Relaxed structures from a DFT study of Cr on Mo's site in MoS2 (R3m)

They can include metastable forms and reference structures, such as a clean host or a free molecule. Learned potentials proposed many of the starting structures, and made any amorphous part.

A periodic cell (CrMo15S32), relaxed in r2SCAN+rVV10:
48
Lattice="6.3508 -3.6667 -6.1949 0 7.3333 -6.1949 6.3508 3.6667 6.1949" pbc="T T T"
S 6.352 3.667 -7.761
Mo 6.351 1.831 -6.209
Mo 4.761 4.584 -6.21
Mo 7.941 4.584 -6.209
S 6.351 -1.9 -4.699
S 4.765 0.91 -4.656
S 7.938 0.91 -4.656
S 3.17 3.671 -4.657
S 6.351 3.667 -4.655
S 9.533 3.67 -4.656
S 1.53 6.449 -4.699
S 4.757 6.418 -4.656
S 7.945 6.418 -4.655
S 11.171 6.448 -4.695
S 4.757 -0.918 -1.57
S 7.947 -0.918 -1.569
S 3.171 1.83 -1.574
S 6.352 1.831 -1.574
S 9.532 1.83 -1.573
S 1.584 4.577 -1.569
S 4.761 4.584 -1.574
S 7.941 4.583 -1.574
S 11.119 4.577 -1.569
S 3.18 7.34 -1.568
S 6.351 7.337 -1.574
S 9.524 7.339 -1.569
Mo 3.168 0.003 -0.016
Mo 6.351 0 -0.017
Mo 9.535 0.003 -0.015
Mo 1.587 2.74 -0.016
Mo 4.763 2.749 -0.02
Mo 7.94 2.749 -0.02
Mo 11.116 2.74 -0.016
Mo 3.176 5.499 -0.017
Mo 6.351 5.5 -0.021
Mo 9.526 5.499 -0.018
Mo 4.773 8.256 -0.015
Mo 7.93 8.256 -0.017
S 3.176 1.833 1.541
S 6.351 1.834 1.536
S 9.527 1.834 1.542
S 4.764 4.582 1.535
S 7.938 4.582 1.535
S 6.352 7.331 1.541
S 4.821 2.783 4.669
S 7.882 2.783 4.667
S 6.351 5.436 4.667
Cr 6.351 3.669 6.178

A periodic cell (CrMo15S32, charge -2, atomic moments summing to 1.9 μB), relaxed in r2SCAN+rVV10:
48
Lattice="6.3508 -3.6667 -6.1949 0 7.3333 -6.1949 6.3508 3.6667 6.1949" pbc="T T T"
S 6.357 3.67 -7.753
S 6.347 -1.853 -7.721
Mo 7.94 -0.904 -6.196
Mo 3.193 1.844 -6.2
Mo 6.349 1.836 -6.201
Mo 9.51 1.85 -6.199
Mo 4.767 4.58 -6.2
Mo 7.945 4.587 -6.199
Mo 3.187 7.327 -6.197
Mo 6.355 7.319 -6.197
S 6.346 -1.85 -4.674
S 1.567 6.42 -4.673
S 11.202 6.466 -4.719
S 4.769 0.923 -4.638
S 7.931 0.922 -4.642
S 3.186 3.665 -4.639
S 6.356 3.67 -4.646
S 9.522 3.674 -4.633
S 4.766 6.409 -4.64
S 7.941 6.413 -4.633
S 4.766 -0.922 -1.56
S 7.942 -0.92 -1.566
S 3.167 1.829 -1.552
S 6.346 1.829 -1.552
S 9.518 1.838 -1.554
S 1.581 4.586 -1.561
S 7.941 4.586 -1.554
S 11.119 4.589 -1.567
S 3.173 7.342 -1.568
S 6.352 7.33 -1.557
S 9.536 7.332 -1.564
S 4.754 4.585 -1.55
S 7.918 10.088 -1.526
Mo 9.492 0.018 -0.001
Cr 0.098 0.052 -0.001
Mo 4.757 2.748 -0.002
Mo 7.933 2.751 -0.001
Mo 11.086 2.775 -0.004
Mo 6.348 5.499 -0.002
Mo 4.759 8.213 -0.001
Mo 7.949 8.212 -0.003
S 6.345 1.831 1.549
S 4.752 4.585 1.546
S 3.169 1.829 1.551
S 9.519 1.84 1.553
S 7.944 4.587 1.55
S 6.353 7.33 1.553
S 4.852 2.801 4.721

A periodic cell (CrMo15S32, charge -1, atomic moments summing to 1 μB), relaxed in r2SCAN+rVV10:
48
Lattice="6.3508 -3.6667 -6.1949 0 7.3333 -6.1949 6.3508 3.6667 6.1949" pbc="T T T"
S 6.35 3.673 -7.761
Cr 6.351 -3.586 -6.21
Mo 3.182 1.842 -6.211
Mo 6.351 1.838 -6.211
Mo 4.755 4.582 -6.21
Mo 7.946 4.582 -6.21
Mo 6.351 7.323 -6.209
S 6.35 -1.851 -4.686
S 4.766 0.926 -4.652
S 7.935 0.925 -4.653
S 6.35 3.672 -4.657
S 1.509 6.437 -4.712
S 4.749 6.413 -4.656
S 7.952 6.414 -4.655
S 11.191 6.437 -4.711
S 3.176 3.667 -4.645
S 9.524 3.667 -4.645
S 4.749 -0.918 -1.568
S 7.95 -0.918 -1.567
S 3.164 1.829 -1.567
S 6.349 1.827 -1.563
S 9.535 1.83 -1.567
S 1.583 4.593 -1.573
S 4.755 4.577 -1.565
S 7.943 4.577 -1.565
S 11.116 4.594 -1.573
S 3.172 7.335 -1.579
S 6.349 7.311 -1.572
S 9.527 7.335 -1.58
S 4.838 10.105 -1.51
S 7.86 10.104 -1.51
Mo 3.166 -0.001 -0.014
Mo 9.535 0 -0.014
Mo 4.756 2.742 -0.014
Mo 7.945 2.742 -0.014
Mo 1.589 2.767 -0.015
Mo 11.111 2.768 -0.015
Mo 3.169 5.508 -0.015
Mo 6.351 5.484 -0.013
Mo 4.769 8.196 -0.014
Mo 7.932 8.195 -0.015
S 3.165 1.829 1.54
S 6.35 1.825 1.536
S 9.535 1.83 1.54
S 4.755 4.576 1.538
S 7.946 4.576 1.538
S 6.35 7.31 1.546
S 6.349 5.483 4.657

A periodic cell (CrMo31S64), relaxed in r2SCAN+rVV10:
96
Lattice="-12.7017 0 0 -6.3508 -11 0 -6.3508 -3.6667 12.3898" pbc="T T T"
Mo -15.885 -10.997 0
Mo -12.702 -10.998 -0.001
Mo -9.518 -10.997 0
Mo -17.467 -8.258 0
Mo -14.291 -8.251 -0.001
Mo -11.114 -8.251 -0.001
Mo -7.937 -8.26 0
Mo -12.703 -5.499 -0.001
Mo -9.528 -5.501 -0.001
Mo -6.351 -5.504 0
Mo -3.175 -5.501 -0.001
Mo -14.284 -2.745 0
Mo -11.121 -2.744 0
Mo -7.942 -2.748 0
Mo -4.761 -2.748 0
Cr 0 0 0.001
S -6.351 -9.235 1.51
S -11.173 -0.883 1.51
S -1.529 -0.883 1.51
S -15.879 -9.168 1.557
S -12.702 -9.167 1.554
S -9.525 -9.168 1.557
S -14.29 -6.417 1.554
S -11.114 -6.417 1.554
S -7.936 -6.424 1.554
S -4.766 -6.423 1.555
S -12.702 -3.665 1.557
S -9.53 -3.661 1.554
S -6.351 -3.667 1.553
S -3.172 -3.662 1.555
S -7.945 -0.916 1.555
S -4.757 -0.916 1.555
S -19.052 -11 4.642
S -15.877 -11 4.641
S -12.701 -11 4.641
S -9.525 -11.001 4.641
S -17.465 -8.251 4.641
S -14.289 -8.25 4.642
S -11.114 -8.25 4.642
S -7.938 -8.251 4.641
S -15.877 -5.5 4.642
S -12.701 -5.501 4.642
S -9.526 -5.5 4.642
S -6.35 -5.5 4.641
S -7.938 -2.75 4.641
S -4.763 -2.75 4.641
S -14.289 -2.75 4.641
S -11.114 -2.75 4.641
Mo -17.465 -10.083 6.195
Mo -14.29 -10.084 6.195
Mo -11.114 -10.084 6.195
Mo -7.939 -10.084 6.195
Mo -15.878 -7.333 6.195
Mo -12.702 -7.333 6.195
Mo -9.526 -7.333 6.195
Mo -6.351 -7.334 6.194
Mo -14.29 -4.583 6.195
Mo -11.114 -4.583 6.195
Mo -7.939 -4.583 6.194
Mo -4.764 -4.583 6.194
Mo -12.702 -1.833 6.195
Mo -9.527 -1.833 6.194
Mo -6.351 -1.834 6.194
Mo -3.176 -1.833 6.194
S -19.053 -11 7.75
S -15.877 -11 7.749
S -9.526 -11 7.749
S -17.465 -8.251 7.749
S -14.29 -8.251 7.75
S -11.114 -8.251 7.75
S -7.938 -8.251 7.749
S -12.702 -5.5 7.75
S -6.351 -5.501 7.748
S -14.289 -2.75 7.749
S -7.939 -2.75 7.748
S -4.763 -2.75 7.748
S -11.114 -2.75 7.749
S -12.702 -11.002 7.75
S -15.878 -5.5 7.75
S -9.525 -5.5 7.75
S -22.231 -12.836 10.833
S -19.052 -12.834 10.835
S -15.874 -12.836 10.834
S -20.641 -10.083 10.835
S -17.464 -10.083 10.835
S -14.286 -10.091 10.837
S -11.117 -10.09 10.836
S -19.052 -7.33 10.833
S -15.881 -7.328 10.836
S -12.701 -7.334 10.838
S -9.522 -7.328 10.836
S -14.296 -4.583 10.836
S -11.106 -4.583 10.836
S -12.701 -12.901 10.882
S -17.523 -4.55 10.882
S -7.879 -4.549 10.883

A periodic cell (CrMo31S64, charge -2, atomic moments summing to 1.9 μB), relaxed in r2SCAN+rVV10:
96
Lattice="-12.7017 0 0 -6.3508 -11 0 -6.3508 -3.6667 12.3898" pbc="T T T"
Cr -18.954 -10.951 0.003
Mo -9.559 -10.988 0.003
Mo -14.299 -8.257 0.003
Mo -11.12 -8.251 0.003
Mo -7.973 -8.225 0.004
Mo -4.766 -8.23 0.003
Mo -12.704 -5.508 0.003
Mo -9.51 -5.491 0.001
Mo -6.352 -5.496 0.001
Mo -3.192 -5.489 0.002
Mo -14.295 -2.787 0.003
Mo -11.106 -2.793 0.003
Mo -7.934 -2.755 0.001
Mo -4.757 -2.748 0.001
Mo -9.51 -0.015 0.003
Mo -6.348 -0.021 0.002
S -6.357 -9.189 1.528
S -11.132 -0.917 1.531
S -1.498 -0.868 1.485
S -15.89 -9.176 1.551
S -12.708 -9.176 1.55
S -9.533 -9.166 1.554
S -14.299 -6.421 1.55
S -11.111 -6.417 1.552
S -7.935 -6.412 1.563
S -4.769 -6.412 1.562
S -12.702 -3.675 1.554
S -9.517 -3.669 1.564
S -6.346 -3.666 1.554
S -3.176 -3.662 1.567
S -7.935 -0.927 1.561
S -4.758 -0.923 1.567
S -19.049 -11 4.635
S -15.875 -11.001 4.637
S -12.698 -11.001 4.638
S -9.521 -11.001 4.636
S -17.463 -8.251 4.637
S -14.287 -8.251 4.637
S -7.935 -8.251 4.638
S -11.111 -8.249 4.635
S -15.875 -5.5 4.637
S -12.698 -5.501 4.636
S -9.523 -5.501 4.64
S -6.348 -5.5 4.64
S -7.936 -2.75 4.64
S -4.761 -2.751 4.64
S -14.285 -2.748 4.636
S -11.111 -2.749 4.638
Mo -20.636 -10.084 6.193
Mo -17.464 -10.084 6.193
Mo -14.287 -10.084 6.193
Mo -11.111 -10.082 6.191
Mo -19.051 -7.334 6.193
Mo -15.874 -7.333 6.193
Mo -12.699 -7.334 6.192
Mo -9.524 -7.334 6.194
Mo -17.463 -4.583 6.194
Mo -14.287 -4.584 6.191
Mo -11.112 -4.582 6.193
Mo -7.936 -4.582 6.195
Mo -12.698 -1.832 6.193
Mo -9.524 -1.834 6.194
Mo -6.35 -1.834 6.194
Mo -3.174 -1.834 6.192
S -15.874 -11 7.75
S -12.698 -11.001 7.75
S -9.524 -11.001 7.748
S -17.462 -8.25 7.749
S -14.287 -8.251 7.748
S -11.112 -8.251 7.749
S -12.699 -5.5 7.748
S -14.287 -2.75 7.748
S -19.05 -11 7.751
S -7.936 -8.251 7.75
S -15.875 -5.5 7.75
S -9.522 -5.5 7.751
S -6.348 -5.5 7.752
S -4.761 -2.75 7.752
S -11.112 -2.75 7.751
S -7.936 -2.75 7.753
S -22.24 -12.843 10.846
S -19.059 -12.842 10.845
S -15.884 -12.833 10.842
S -20.649 -10.088 10.845
S -17.462 -10.084 10.844
S -14.286 -10.079 10.831
S -11.119 -10.08 10.832
S -19.052 -7.342 10.842
S -15.869 -7.336 10.83
S -12.696 -7.332 10.839
S -9.525 -7.328 10.827
S -14.287 -4.593 10.833
S -11.107 -4.588 10.828
S -12.708 -12.856 10.869
S -17.482 -4.583 10.866
S -7.848 -4.534 10.912

A periodic cell (CrMo31S64, charge -1, atomic moments summing to 1 μB), relaxed in r2SCAN+rVV10:
96
Lattice="-12.7017 0 0 -6.3508 -11 0 -6.3508 -3.6667 12.3898" pbc="T T T"
Cr -6.349 -10.893 0.002
Mo -14.298 -8.26 0.001
Mo -11.107 -8.26 0.001
Mo -7.932 -8.235 0.002
Mo -4.77 -8.234 0.002
Mo -12.702 -5.522 0.002
Mo -9.518 -5.492 0.001
Mo -6.352 -5.496 0.001
Mo -3.186 -5.496 0.001
Mo -14.278 -2.802 0.002
Mo -11.125 -2.802 0.002
Mo -7.948 -2.751 0
Mo -4.755 -2.752 0
Mo -9.546 -0.005 0.001
Mo -6.352 -0.01 0.001
Mo -3.157 -0.006 0.001
S -6.351 -9.175 1.537
S -11.199 -0.896 1.5
S -1.501 -0.895 1.5
S -15.89 -9.175 1.554
S -12.702 -9.177 1.551
S -9.514 -9.176 1.553
S -14.297 -6.429 1.553
S -11.106 -6.429 1.552
S -7.937 -6.41 1.558
S -4.766 -6.409 1.56
S -12.702 -3.697 1.559
S -9.529 -3.667 1.565
S -6.351 -3.661 1.551
S -3.173 -3.668 1.564
S -7.955 -0.919 1.553
S -4.747 -0.92 1.552
S -19.052 -11.001 4.64
S -15.878 -11.003 4.638
S -12.701 -11.003 4.639
S -9.524 -11.003 4.638
S -17.465 -8.252 4.64
S -14.289 -8.252 4.64
S -11.113 -8.251 4.639
S -7.938 -8.251 4.64
S -15.877 -5.502 4.641
S -12.701 -5.502 4.64
S -9.526 -5.502 4.641
S -6.351 -5.502 4.641
S -14.288 -2.751 4.64
S -11.114 -2.751 4.64
S -7.938 -2.752 4.641
S -4.763 -2.752 4.641
Mo -17.466 -10.085 6.194
Mo -14.29 -10.085 6.193
Mo -11.114 -10.085 6.193
Mo -7.938 -10.085 6.194
Mo -15.878 -7.335 6.195
Mo -12.702 -7.335 6.194
Mo -9.527 -7.335 6.195
Mo -6.351 -7.335 6.194
Mo -14.29 -4.585 6.194
Mo -11.115 -4.584 6.194
Mo -7.939 -4.585 6.195
Mo -4.764 -4.585 6.195
Mo -12.702 -1.834 6.195
Mo -9.527 -1.835 6.194
Mo -6.352 -1.835 6.194
Mo -3.176 -1.835 6.193
S -15.877 -11.002 7.749
S -12.702 -11.002 7.749
S -9.526 -11.002 7.748
S -17.465 -8.252 7.75
S -14.289 -8.252 7.749
S -11.114 -8.252 7.749
S -7.939 -8.252 7.75
S -12.702 -5.502 7.75
S -14.29 -2.751 7.749
S -11.114 -2.751 7.749
S -4.763 -2.752 7.75
S -19.053 -11.001 7.75
S -15.878 -5.501 7.751
S -9.526 -5.501 7.751
S -6.351 -5.502 7.751
S -7.939 -2.752 7.75
S -22.241 -12.842 10.84
S -19.053 -12.843 10.842
S -15.864 -12.842 10.84
S -20.647 -10.096 10.841
S -17.457 -10.096 10.841
S -14.287 -10.077 10.834
S -11.116 -10.077 10.832
S -19.052 -7.364 10.835
S -15.88 -7.333 10.828
S -12.702 -7.328 10.841
S -9.522 -7.335 10.829
S -14.306 -4.586 10.839
S -11.097 -4.586 10.84
S -12.701 -12.842 10.858
S -17.55 -4.563 10.895
S -7.851 -4.562 10.895

A periodic cell (CrMo15S32), relaxed in HSE06:
48
Lattice="6.3508 -3.6667 -6.1949 0 7.3333 -6.1949 6.3508 3.6667 6.1949" pbc="T T T"
S 6.351 3.667 -7.742
Mo 6.352 1.829 -6.21
Mo 4.761 4.584 -6.211
Mo 7.942 4.584 -6.21
S 6.352 -1.904 -4.722
S 4.765 0.908 -4.677
S 7.937 0.908 -4.677
S 3.169 3.672 -4.678
S 6.351 3.666 -4.677
S 9.534 3.672 -4.677
S 4.756 6.418 -4.676
S 7.947 6.418 -4.676
S 1.525 6.453 -4.722
S 11.177 6.453 -4.721
S 4.755 -0.916 -1.551
S 7.947 -0.916 -1.551
S 3.171 1.831 -1.555
S 6.351 1.832 -1.553
S 9.531 1.831 -1.554
S 4.762 4.583 -1.553
S 7.94 4.583 -1.553
S 6.351 7.338 -1.556
S 1.585 4.577 -1.55
S 11.117 4.576 -1.55
S 3.181 7.34 -1.549
S 9.521 7.34 -1.549
Mo 3.165 0.001 -0.016
Mo 6.352 -0.001 -0.017
Mo 9.539 0.001 -0.016
Mo 1.585 2.736 -0.016
Mo 4.763 2.747 -0.018
Mo 7.941 2.747 -0.018
Mo 11.119 2.736 -0.016
Mo 3.177 5.498 -0.017
Mo 6.352 5.501 -0.018
Mo 9.526 5.498 -0.017
Mo 4.775 8.259 -0.016
Mo 7.928 8.259 -0.016
S 3.174 1.832 1.523
S 6.351 1.833 1.518
S 9.529 1.832 1.523
S 4.764 4.582 1.517
S 7.939 4.582 1.517
S 6.352 7.334 1.523
S 4.826 2.787 4.691
S 7.875 2.787 4.691
S 6.351 5.43 4.691
Cr 6.352 3.667 6.18

A periodic cell (CrMo15S32, charge -1, net moment 1 μB), relaxed in HSE06:
48
Lattice="6.3508 -3.6667 -6.1949 0 7.3333 -6.1949 6.3508 3.6667 6.1949" pbc="T T T"
S 6.35 -1.815 -7.73
S 4.764 0.933 -7.749
S 7.936 0.934 -7.749
S 6.35 3.675 -7.741
S 4.751 6.412 -7.745
S 7.948 6.412 -7.745
Cr 6.351 -3.552 -6.21
Mo 4.764 -0.892 -6.21
Mo 7.936 -0.891 -6.21
Mo 6.35 1.841 -6.21
Mo 4.753 4.583 -6.21
Mo 7.947 4.583 -6.209
Mo 6.35 7.322 -6.209
S 6.35 -1.814 -4.689
S 4.764 0.933 -4.671
S 7.936 0.933 -4.671
S 3.175 3.664 -4.663
S 6.35 3.674 -4.676
S 9.525 3.665 -4.663
S 1.507 6.436 -4.733
S 4.751 6.411 -4.672
S 7.949 6.411 -4.672
S 11.193 6.436 -4.732
S 3.173 7.332 -1.561
S 6.349 7.299 -1.553
S 9.526 7.331 -1.562
S 3.16 1.826 -1.547
S 6.349 1.823 -1.545
S 9.539 1.826 -1.547
S 4.754 4.571 -1.546
S 7.945 4.571 -1.546
S 4.842 10.103 -1.49
S 7.858 10.103 -1.49
Mo 3.173 -0.008 -0.014
Mo 9.528 -0.009 -0.014
Mo 4.755 2.737 -0.014
Mo 7.945 2.737 -0.014
Mo 3.17 5.507 -0.015
Mo 6.35 5.476 -0.013
Mo 9.531 5.507 -0.015
Mo 4.774 8.186 -0.014
Mo 7.927 8.186 -0.015
S 3.161 1.826 1.52
S 6.35 1.823 1.517
S 9.539 1.826 1.52
S 4.753 4.57 1.519
S 7.947 4.57 1.519
S 6.35 7.299 1.526

A periodic cell (CrMo15S32, charge -2, net moment 2 μB), relaxed in HSE06:
48
Lattice="6.3508 -3.6667 -6.1949 0 7.3333 -6.1949 6.3508 3.6667 6.1949" pbc="T T T"
S 6.341 -1.836 -7.701
S 4.765 0.931 -7.746
S 7.932 0.928 -7.738
S 3.192 3.66 -7.745
S 6.357 3.67 -7.732
S 9.522 3.674 -7.746
S 1.582 6.41 -7.701
S 4.769 6.406 -7.739
S 7.942 6.416 -7.738
S 11.207 6.471 -7.648
Mo 7.942 -0.889 -6.197
Mo 3.189 1.84 -6.2
Mo 6.348 1.835 -6.2
Mo 9.513 1.846 -6.199
Mo 4.768 4.579 -6.199
Mo 7.946 4.585 -6.199
Mo 3.204 7.321 -6.196
Mo 6.349 7.317 -6.197
S 6.341 -1.836 -4.693
S 4.766 0.93 -4.653
S 7.932 0.929 -4.658
S 3.193 3.659 -4.653
S 6.357 3.668 -4.666
S 1.583 6.408 -4.692
S 4.77 6.404 -4.655
S 7.942 6.414 -4.656
S 11.208 6.469 -4.743
S 9.522 3.673 -4.65
S 3.161 1.826 -1.531
S 6.34 1.828 -1.53
S 9.512 1.844 -1.537
S 4.751 4.583 -1.532
S 7.939 4.587 -1.533
S 6.352 7.325 -1.535
Mo 9.488 0.028 -0.001
Cr 0.118 0.06 -0.002
Mo 4.751 2.746 -0.001
Mo 7.928 2.752 -0.002
Mo 11.065 2.789 -0.003
Mo 6.346 5.495 -0.002
Mo 4.757 8.203 -0.002
Mo 7.955 8.187 -0.004
S 3.163 1.826 1.53
S 6.341 1.827 1.527
S 9.514 1.845 1.533
S 4.75 4.583 1.529
S 7.941 4.586 1.529
S 6.354 7.324 1.531

A periodic cell (CrMo15S32), relaxed in DD-RSH-CAM:
48
Lattice="6.3508 -3.6667 -6.1949 0 7.3333 -6.1949 6.3508 3.6667 6.1949" pbc="T T T"
S 4.766 0.911 -7.744
S 6.351 3.668 -7.743
Mo 6.352 1.83 -6.21
Mo 4.762 4.584 -6.211
Mo 7.942 4.583 -6.21
S 6.352 -1.9 -4.723
S 4.765 0.91 -4.677
S 7.938 0.91 -4.677
S 3.169 3.672 -4.679
S 6.351 3.667 -4.676
S 9.533 3.671 -4.679
S 4.757 6.418 -4.677
S 7.946 6.418 -4.676
S 1.527 6.452 -4.724
S 11.175 6.452 -4.723
S 4.756 -0.916 -1.55
S 7.946 -0.916 -1.55
S 3.169 1.831 -1.554
S 6.351 1.832 -1.554
S 9.533 1.83 -1.554
S 4.762 4.583 -1.552
S 7.939 4.583 -1.552
S 6.351 7.337 -1.556
S 1.585 4.578 -1.549
S 3.181 7.34 -1.548
S 9.521 7.34 -1.548
Mo 3.165 -0.001 -0.016
Mo 6.352 0 -0.017
Mo 9.538 -0.002 -0.016
Mo 1.583 2.737 -0.016
Mo 4.762 2.745 -0.018
Mo 7.942 2.745 -0.018
Mo 11.121 2.737 -0.016
Mo 3.178 5.498 -0.017
Mo 6.352 5.5 -0.018
Mo 9.526 5.498 -0.017
Mo 4.775 8.259 -0.016
Mo 7.928 8.26 -0.016
S 3.173 1.832 1.522
S 6.351 1.833 1.518
S 9.53 1.832 1.522
S 4.764 4.581 1.517
S 7.939 4.582 1.517
S 6.352 7.334 1.523
S 4.824 2.786 4.693
S 7.877 2.787 4.693
S 6.351 5.435 4.691
Cr 6.352 3.668 6.18

A periodic cell (CrMo15S32, charge -1, net moment 1 μB), relaxed in DD-RSH-CAM:
48
Lattice="6.3508 -3.6667 -6.1949 0 7.3333 -6.1949 6.3508 3.6667 6.1949" pbc="T T T"
S 6.35 -1.776 -7.738
S 4.762 0.944 -7.749
S 7.937 0.944 -7.749
S 6.349 3.676 -7.742
S 4.758 6.408 -7.746
S 7.941 6.408 -7.747
Cr 6.35 -3.566 -6.21
Mo 4.764 -0.873 -6.21
Mo 7.937 -0.873 -6.21
Mo 3.18 1.842 -6.21
Mo 6.35 1.848 -6.21
Mo 4.757 4.582 -6.21
Mo 7.944 4.582 -6.21
Mo 3.184 7.311 -6.209
Mo 6.351 7.319 -6.209
Mo 9.516 7.311 -6.209
S 6.35 -1.776 -4.681
S 4.762 0.943 -4.669
S 7.938 0.943 -4.67
S 3.174 3.663 -4.664
S 6.35 3.676 -4.676
S 9.526 3.663 -4.663
S 1.533 6.422 -4.717
S 4.759 6.407 -4.671
S 7.942 6.406 -4.671
S 11.167 6.422 -4.717
S 3.174 7.33 -1.561
S 6.349 7.295 -1.553
S 9.525 7.33 -1.561
S 3.158 1.823 -1.541
S 6.349 1.823 -1.544
S 9.541 1.823 -1.542
S 4.755 4.568 -1.546
S 7.944 4.568 -1.546
S 4.815 10.089 -1.507
S 7.884 10.089 -1.507
Mo 4.756 2.736 -0.013
Mo 7.945 2.736 -0.014
Mo 3.17 5.509 -0.015
Mo 6.351 5.473 -0.013
Mo 4.774 8.181 -0.015
Mo 7.927 8.181 -0.015
S 3.159 1.823 1.515
S 6.35 1.822 1.517
S 9.542 1.823 1.515
S 4.754 4.567 1.52
S 7.946 4.567 1.52
S 6.35 7.296 1.524

A periodic cell (CrMo15S32, charge -2, net moment 2 μB), relaxed in DD-RSH-CAM:
48
Lattice="6.3508 -3.6667 -6.1949 0 7.3333 -6.1949 6.3508 3.6667 6.1949" pbc="T T T"
S 6.336 -1.814 -7.713
S 4.763 0.934 -7.747
S 7.933 0.935 -7.738
S 3.196 3.656 -7.747
S 6.36 3.671 -7.73
S 9.526 3.676 -7.744
S 1.602 6.394 -7.714
S 4.778 6.404 -7.74
S 7.948 6.42 -7.735
Mo 7.926 -0.876 -6.196
Mo 3.196 1.843 -6.2
Mo 6.349 1.838 -6.2
Mo 9.512 1.85 -6.199
Mo 4.771 4.579 -6.199
Mo 7.949 4.588 -6.199
Mo 3.212 7.3 -6.196
Mo 6.352 7.316 -6.197
S 6.336 -1.814 -4.682
S 4.764 0.933 -4.651
S 7.933 0.937 -4.658
S 3.195 3.655 -4.651
S 6.36 3.669 -4.667
S 9.525 3.674 -4.651
S 1.603 6.392 -4.68
S 4.779 6.402 -4.653
S 7.948 6.418 -4.659
S 11.192 6.46 -4.72
S 3.15 1.822 -1.524
S 6.335 1.828 -1.529
S 9.507 1.847 -1.537
S 4.748 4.58 -1.53
S 7.938 4.587 -1.53
S 6.353 7.322 -1.533
Mo 9.496 0.034 -0.002
Cr 0.109 0.053 -0.003
Mo 4.746 2.742 -0.001
Mo 7.926 2.751 -0.002
Mo 11.058 2.796 -0.004
Mo 6.344 5.493 -0.001
Mo 4.761 8.208 -0.002
Mo 7.963 8.18 -0.004
S 3.151 1.822 1.523
S 6.336 1.827 1.528
S 9.509 1.847 1.532
S 4.747 4.58 1.528
S 7.94 4.587 1.527
S 6.354 7.322 1.528
S 4.84 2.795 4.716

A periodic cell (CrMo15S32, charge -1, net moment 1 μB), relaxed in DD-RSH-CAM:
48
Lattice="6.3508 -3.6667 -6.1949 0 7.3333 -6.1949 6.3508 3.6667 6.1949" pbc="T T T"
S 3.201 3.654 -7.751
S 4.787 6.401 -7.757
S 7.93 0.92 -7.748
S 6.36 3.66 -7.746
S 9.521 3.675 -7.746
S 1.634 6.392 -7.737
Mo 7.924 -0.9 -6.207
Mo 6.347 1.827 -6.21
Mo 1.633 4.564 -6.21
Mo 4.781 4.574 -6.21
Mo 7.938 4.586 -6.21
Mo 11.093 4.591 -6.209
Cr 0.087 7.285 -6.21
Mo 3.224 7.305 -6.21
S 6.329 -1.876 -4.716
S 4.761 0.918 -4.662
S 7.93 0.921 -4.669
S 3.201 3.652 -4.669
S 6.36 3.66 -4.673
S 9.52 3.674 -4.671
S 1.636 6.39 -4.681
S 4.787 6.401 -4.662
S 7.936 6.423 -4.672
S 11.145 6.459 -4.713
S 7.935 -0.91 -1.552
S 9.49 1.856 -1.554
S 11.111 4.585 -1.563
S 11.145 -0.874 -1.508
S 3.154 1.828 -1.541
S 6.332 1.835 -1.547
S 12.679 1.793 -1.508
S 4.756 4.588 -1.547
S 7.928 4.599 -1.548
S 6.349 7.356 -1.541
Mo 6.345 -0.008 -0.015
Mo 9.481 0.05 -0.015
Mo 4.748 2.749 -0.014
Mo 7.914 2.764 -0.014
Mo 11.05 2.772 -0.014
Mo 3.168 5.504 -0.015
Mo 6.343 5.513 -0.014
Mo 9.536 5.497 -0.016
S 3.156 1.826 1.515
S 6.333 1.834 1.52
S 9.491 1.855 1.525
S 4.755 4.589 1.52
S 7.929 4.599 1.521
S 6.35 7.356 1.514
